Relaxed structures: Mg2HfCu9

In Mg2HfCu9, one Cu atom in 36 (site 1 of 3) was replaced by Li, Co or Pt. All runs used one cell of 48 atoms, in which the atoms and the lattice relaxed.

Mg2HfCu9 (R-3m), relaxed in PBEsol:
{"group": "R-3m", "cell": {"a": 4.854, "c": 23.821}, "sites": [["Cu", "3b", 0, 0, 0.5], ["Cu", "6c", 0, 0, 0.3332], ["Cu", "18h", 0.0019, 0.5009, 0.9164], ["Hf", "3a", 0, 0, 0], ["Mg", "6c", 0, 0, 0.1429]]}

Mg2HfCu9 (R-3m), relaxed in HSE06:
{"group": "R-3m", "cell": {"a": 4.921, "c": 24.371}, "sites": [["Cu", "3b", 0, 0, 0.5], ["Cu", "6c", 0, 0, 0.3333], ["Cu", "18h", 0.0019, 0.501, 0.9165], ["Hf", "3a", 0, 0, 0], ["Mg", "6c", 0, 0, 0.1424]]}

Mg2HfCu9 (R-3m), relaxed in HISS:
{"group": "R-3m", "cell": {"a": 4.911, "c": 24.426}, "sites": [["Cu", "3b", 0, 0, 0.5], ["Cu", "6c", 0, 0, 0.3333], ["Cu", "18h", 0.0018, 0.5009, 0.9166], ["Hf", "3a", 0, 0, 0], ["Mg", "6c", 0, 0, 0.1423]]}

Li substituting for Cu (site 1 of 3) in Mg2HfCu9 (R-3m), 1 in 36, relaxed in PBEsol:
{"group": "R-3m", "cell": {"a": 9.717, "c": 23.835}, "sites": [["Cu", "6c", 0, 0, 0.1671], ["Cu", "9e", 0, 0.5, 0], ["Cu", "18h", 0.0024, 0.5012, 0.1664], ["Cu", "18h", 0.083, 0.1659, 0.25], ["Cu", "18h", 0.0837, 0.1674, 0.0839], ["Cu", "36i", 0.0016, 0.2511, 0.584], ["Hf", "3b", 0, 0, 0.5], ["Hf", "9d", 0, 0.5, 0.5], ["Li", "3a", 0, 0, 0], ["Mg", "6c", 0, 0, 0.3573], ["Mg", "18h", 0.0033, 0.5016, 0.3577]]}

Co substituting for Cu (site 1 of 3) in Mg2HfCu9 (R-3m), 1 in 36, spin-polarized, relaxed in PBEsol:
{"group": "R-3m", "cell": {"a": 9.687, "c": 23.849}, "sites": [["Co", "3b", 0, 0, 0.5], ["Cu", "6c", 0, 0, 0.3338], ["Cu", "9d", 0, 0.5, 0.5], ["Cu", "18h", 0.0015, 0.5008, 0.333], ["Cu", "18h", 0.0828, 0.1656, 0.7502], ["Cu", "18h", 0.0836, 0.1672, 0.5821], ["Cu", "36i", 0.0008, 0.2502, 0.0834], ["Hf", "3a", 0, 0, 0], ["Hf", "9e", 0, 0.5, 0], ["Mg", "6c", 0, 0, 0.1435], ["Mg", "18h", 0.003, 0.5015, 0.1433]]}

Pt substituting for Cu (site 1 of 3) in Mg2HfCu9 (R-3m), 1 in 36, relaxed in PBEsol:
{"group": "R-3m", "cell": {"a": 9.69, "c": 24.098}, "sites": [["Cu", "6c", 0, 0, 0.3314], ["Cu", "9d", 0, 0.5, 0.5], ["Cu", "18h", 0.0019, 0.5009, 0.6663], ["Cu", "18h", 0.0832, 0.1663, 0.7507], ["Cu", "18h", 0.0844, 0.1688, 0.5865], ["Cu", "36i", 0.0007, 0.2497, 0.0835], ["Hf", "3a", 0, 0, 0], ["Hf", "9e", 0, 0.5, 0], ["Mg", "6c", 0, 0, 0.1433], ["Mg", "18h", 0.0023, 0.5011, 0.1429], ["Pt", "3b", 0, 0, 0.5]]}

Pt substituting for Cu (site 1 of 3) in Mg2HfCu9 (R-3m), 1 in 36, relaxed in HSE06:
{"group": "R-3m", "cell": {"a": 9.808, "c": 24.678}, "sites": [["Cu", "6c", 0, 0, 0.1684], ["Cu", "9e", 0, 0.5, 0], ["Cu", "18h", 0.0008, 0.5004, 0.1664], ["Cu", "18h", 0.0831, 0.1661, 0.2508], ["Cu", "18h", 0.0843, 0.1685, 0.0862], ["Cu", "36i", 0.0005, 0.2496, 0.5833], ["Hf", "3b", 0, 0, 0.5], ["Hf", "9d", 0, 0.5, 0.5], ["Mg", "6c", 0, 0, 0.3568], ["Mg", "18h", 0.0045, 0.5022, 0.6426], ["Pt", "3a", 0, 0, 0]]}

Pt substituting for Cu (site 1 of 3) in Mg2HfCu9 (R-3m), 1 in 36, relaxed in HISS:
{"group": "R-3m", "cell": {"a": 9.787, "c": 24.74}, "sites": [["Cu", "6c", 0, 0, 0.1683], ["Cu", "9e", 0, 0.5, 0], ["Cu", "18h", 0.0005, 0.5002, 0.1665], ["Cu", "18h", 0.0831, 0.1661, 0.2507], ["Cu", "18h", 0.0842, 0.1683, 0.0862], ["Cu", "36i", 0.0003, 0.2495, 0.5831], ["Hf", "3b", 0, 0, 0.5], ["Hf", "9d", 0, 0.5, 0.5], ["Mg", "6c", 0, 0, 0.3569], ["Mg", "18h", 0.0048, 0.5024, 0.6425], ["Pt", "3a", 0, 0, 0]]}
